Relaxed structures: Y3CuGeSe7

In Y3CuGeSe7, one Ge atom in 4 was replaced by Si or Sn. All runs used one cell of 48 atoms, in which the atoms and the lattice relaxed.

Y3CuGeSe7 (P63), relaxed in HSE06:
{"group": "P6_3", "cell": {"a": 10.276, "c": 6.115}, "sites": [["Cu", "2a", 0, 0, 0.0661], ["Ge", "2b", "1/3", "2/3", 0.4151], ["Se", "2b", "1/3", "2/3", 0.7971], ["Se", "6c", 0.0947, 0.52, 0.2513], ["Se", "6c", 0.1048, 0.8418, 0.5422], ["Y", "6c", 0.1379, 0.781, 0.9985]]}

Si substituting for Ge in Y3CuGeSe7 (P63), 1 in 4, relaxed in HSE06:
{"group": "P3", "cell": {"a": 10.288, "c": 12.155}, "sites": [["Cu", "1a", 0, 0, 0.219], ["Cu", "1a", 0, 0, 0.4689], ["Cu", "1a", 0, 0, 0.7187], ["Cu", "1a", 0, 0, 0.9691], ["Ge", "1b", "1/3", "2/3", 0.7926], ["Ge", "1c", "2/3", "1/3", 0.0415], ["Ge", "1c", "2/3", "1/3", 0.5418], ["Se", "1b", "1/3", "2/3", 0.1081], ["Se", "1b", "1/3", "2/3", 0.6007], ["Se", "1c", "2/3", "1/3", 0.3501], ["Se", "1c", "2/3", "1/3", 0.8499], ["Se", "3d", 0.0953, 0.5758, 0.8752], ["Se", "3d", 0.1013, 0.5778, 0.3703], ["Se", "3d", 0.1027, 0.2621, 0.2306], ["Se", "3d", 0.1037, 0.2628, 0.7296], ["Se", "3d", 0.2627, 0.159, 0.9804], ["Se", "3d", 0.2629, 0.16, 0.4795], ["Se", "3d", 0.5192, 0.0945, 0.6234], ["Se", "3d", 0.5194, 0.095, 0.1238], ["Si", "1b", "1/3", "2/3", 0.294], ["Y", "3d", 0.1363, 0.3569, 0.499], ["Y", "3d", 0.1368, 0.3574, 0.0014], ["Y", "3d", 0.3562, 0.2203, 0.2493], ["Y", "3d", 0.3564, 0.2199, 0.7498]]}

Si substituting for Ge in Y3CuGeSe7 (P63), 1 in 4, relaxed in PBEsol:
{"group": "P3", "cell": {"a": 10.205, "c": 11.887}, "sites": [["Cu", "1a", 0, 0, 0.2279], ["Cu", "1a", 0, 0, 0.4779], ["Cu", "1a", 0, 0, 0.728], ["Cu", "1a", 0, 0, 0.9782], ["Ge", "1b", "1/3", "2/3", 0.7892], ["Ge", "1c", "2/3", "1/3", 0.0382], ["Ge", "1c", "2/3", "1/3", 0.5384], ["Se", "1b", "1/3", "2/3", 0.1006], ["Se", "1b", "1/3", "2/3", 0.5931], ["Se", "1c", "2/3", "1/3", 0.3426], ["Se", "1c", "2/3", "1/3", 0.8423], ["Se", "3d", 0.0918, 0.5761, 0.8736], ["Se", "3d", 0.0982, 0.5783, 0.3682], ["Se", "3d", 0.0988, 0.2616, 0.2356], ["Se", "3d", 0.0998, 0.2623, 0.7351], ["Se", "3d", 0.2622, 0.1623, 0.9855], ["Se", "3d", 0.2623, 0.1633, 0.4848], ["Se", "3d", 0.5153, 0.0911, 0.6217], ["Se", "3d", 0.5155, 0.0916, 0.1223], ["Si", "1b", "1/3", "2/3", 0.2904], ["Y", "3d", 0.1322, 0.3554, 0.4964], ["Y", "3d", 0.1329, 0.356, 0.9983], ["Y", "3d", 0.3549, 0.2232, 0.2466], ["Y", "3d", 0.3552, 0.2227, 0.747]]}

Si substituting for Ge in Y3CuGeSe7 (P63), 1 in 4, relaxed in r2SCAN:
{"group": "P3", "cell": {"a": 10.279, "c": 12.279}, "sites": [["Cu", "1a", 0, 0, 0.2178], ["Cu", "1a", 0, 0, 0.4677], ["Cu", "1a", 0, 0, 0.7174], ["Cu", "1a", 0, 0, 0.968], ["Ge", "1b", "1/3", "2/3", 0.7936], ["Ge", "1c", "2/3", "1/3", 0.0426], ["Ge", "1c", "2/3", "1/3", 0.5429], ["Se", "1b", "1/3", "2/3", 0.1106], ["Se", "1b", "1/3", "2/3", 0.6029], ["Se", "1c", "2/3", "1/3", 0.3524], ["Se", "1c", "2/3", "1/3", 0.8522], ["Se", "3d", 0.0946, 0.5737, 0.8756], ["Se", "3d", 0.1004, 0.5756, 0.3708], ["Se", "3d", 0.1042, 0.2606, 0.2282], ["Se", "3d", 0.1051, 0.2613, 0.7272], ["Se", "3d", 0.2611, 0.156, 0.978], ["Se", "3d", 0.2614, 0.157, 0.4772], ["Se", "3d", 0.5206, 0.0938, 0.6238], ["Se", "3d", 0.5208, 0.0942, 0.1242], ["Si", "1b", "1/3", "2/3", 0.2953], ["Y", "3d", 0.1387, 0.3572, 0.5002], ["Y", "3d", 0.1393, 0.3578, 0.0026], ["Y", "3d", 0.3566, 0.218, 0.2505], ["Y", "3d", 0.3568, 0.2177, 0.751]]}

Sn substituting for Ge in Y3CuGeSe7 (P63), 1 in 4, relaxed in HSE06:
{"group": "P3", "cell": {"a": 10.243, "c": 12.45}, "sites": [["Cu", "1a", 0, 0, 0.2106], ["Cu", "1a", 0, 0, 0.4626], ["Cu", "1a", 0, 0, 0.7126], ["Cu", "1a", 0, 0, 0.9613], ["Ge", "1b", "1/3", "2/3", 0.7925], ["Ge", "1c", "2/3", "1/3", 0.0452], ["Ge", "1c", "2/3", "1/3", 0.5444], ["Se", "1b", "1/3", "2/3", 0.0902], ["Se", "1b", "1/3", "2/3", 0.604], ["Se", "1c", "2/3", "1/3", 0.3554], ["Se", "1c", "2/3", "1/3", 0.8563], ["Se", "3d", 0.0816, 0.5658, 0.3817], ["Se", "3d", 0.0928, 0.5712, 0.8724], ["Se", "3d", 0.1081, 0.2636, 0.7271], ["Se", "3d", 0.1106, 0.2646, 0.2235], ["Se", "3d", 0.2632, 0.1532, 0.477], ["Se", "3d", 0.2639, 0.1555, 0.9748], ["Se", "3d", 0.522, 0.0951, 0.6273], ["Se", "3d", 0.5224, 0.0938, 0.1261], ["Sn", "1b", "1/3", "2/3", 0.2898], ["Y", "3d", 0.1419, 0.356, 0.9989], ["Y", "3d", 0.1432, 0.3573, 0.5054], ["Y", "3d", 0.3586, 0.2143, 0.2548], ["Y", "3d", 0.3587, 0.2168, 0.7534]]}

Sn substituting for Ge in Y3CuGeSe7 (P63), 1 in 4, relaxed in PBEsol:
{"group": "P3", "cell": {"a": 10.2, "c": 12.03}, "sites": [["Cu", "1a", 0, 0, 0.2246], ["Cu", "1a", 0, 0, 0.4766], ["Cu", "1a", 0, 0, 0.726], ["Cu", "1a", 0, 0, 0.9754], ["Ge", "1b", "1/3", "2/3", 0.7877], ["Ge", "1c", "2/3", "1/3", 0.0403], ["Ge", "1c", "2/3", "1/3", 0.5396], ["Se", "1b", "1/3", "2/3", 0.0805], ["Se", "1b", "1/3", "2/3", 0.5935], ["Se", "1c", "2/3", "1/3", 0.3448], ["Se", "1c", "2/3", "1/3", 0.8459], ["Se", "3d", 0.0779, 0.568, 0.3792], ["Se", "3d", 0.0901, 0.5741, 0.8698], ["Se", "3d", 0.1014, 0.2624, 0.7342], ["Se", "3d", 0.1038, 0.2633, 0.2321], ["Se", "3d", 0.2622, 0.1589, 0.4846], ["Se", "3d", 0.2627, 0.1613, 0.983], ["Se", "3d", 0.5165, 0.0924, 0.6248], ["Se", "3d", 0.5169, 0.0907, 0.1231], ["Sn", "1b", "1/3", "2/3", 0.2863], ["Y", "3d", 0.1338, 0.3542, 0.9948], ["Y", "3d", 0.1357, 0.3551, 0.4999], ["Y", "3d", 0.3562, 0.2218, 0.7486], ["Y", "3d", 0.3564, 0.2192, 0.2494]]}

Sn substituting for Ge in Y3CuGeSe7 (P63), 1 in 4, relaxed in r2SCAN:
{"group": "P3", "cell": {"a": 10.241, "c": 12.56}, "sites": [["Cu", "1a", 0, 0, 0.2106], ["Cu", "1a", 0, 0, 0.4627], ["Cu", "1a", 0, 0, 0.7131], ["Cu", "1a", 0, 0, 0.9617], ["Ge", "1b", "1/3", "2/3", 0.7934], ["Ge", "1c", "2/3", "1/3", 0.0461], ["Ge", "1c", "2/3", "1/3", 0.5453], ["Se", "1b", "1/3", "2/3", 0.0917], ["Se", "1b", "1/3", "2/3", 0.6059], ["Se", "1c", "2/3", "1/3", 0.3572], ["Se", "1c", "2/3", "1/3", 0.8581], ["Se", "3d", 0.0809, 0.5637, 0.3819], ["Se", "3d", 0.0921, 0.5693, 0.8726], ["Se", "3d", 0.109, 0.2618, 0.7252], ["Se", "3d", 0.1115, 0.2628, 0.2216], ["Se", "3d", 0.2615, 0.1506, 0.4751], ["Se", "3d", 0.2622, 0.1528, 0.973], ["Se", "3d", 0.5232, 0.0944, 0.6275], ["Se", "3d", 0.5237, 0.0931, 0.1263], ["Sn", "1b", "1/3", "2/3", 0.2903], ["Y", "3d", 0.144, 0.3562, 0.9997], ["Y", "3d", 0.1453, 0.3574, 0.5061], ["Y", "3d", 0.3588, 0.2124, 0.2555], ["Y", "3d", 0.3589, 0.215, 0.7541]]}

Sn substituting for Ge in Y3CuGeSe7 (P63), 1 in 4, relaxed in r2SCAN+rVV10:
{"group": "P3", "cell": {"a": 10.221, "c": 12.363}, "sites": [["Cu", "1a", 0, 0, 0.2147], ["Cu", "1a", 0, 0, 0.4668], ["Cu", "1a", 0, 0, 0.717], ["Cu", "1a", 0, 0, 0.9659], ["Ge", "1b", "1/3", "2/3", 0.7918], ["Ge", "1c", "2/3", "1/3", 0.0445], ["Ge", "1c", "2/3", "1/3", 0.5437], ["Se", "1b", "1/3", "2/3", 0.0887], ["Se", "1b", "1/3", "2/3", 0.6025], ["Se", "1c", "2/3", "1/3", 0.3539], ["Se", "1c", "2/3", "1/3", 0.8548], ["Se", "3d", 0.0798, 0.5642, 0.3805], ["Se", "3d", 0.0913, 0.5701, 0.8712], ["Se", "3d", 0.1071, 0.2622, 0.7283], ["Se", "3d", 0.1096, 0.2632, 0.2251], ["Se", "3d", 0.2619, 0.1529, 0.4783], ["Se", "3d", 0.2626, 0.1552, 0.9764], ["Se", "3d", 0.5217, 0.0937, 0.6262], ["Se", "3d", 0.5222, 0.0921, 0.1248], ["Sn", "1b", "1/3", "2/3", 0.2893], ["Y", "3d", 0.1415, 0.3559, 0.9981], ["Y", "3d", 0.143, 0.3571, 0.5042], ["Y", "3d", 0.3584, 0.2141, 0.2536], ["Y", "3d", 0.3585, 0.2168, 0.7524]]}
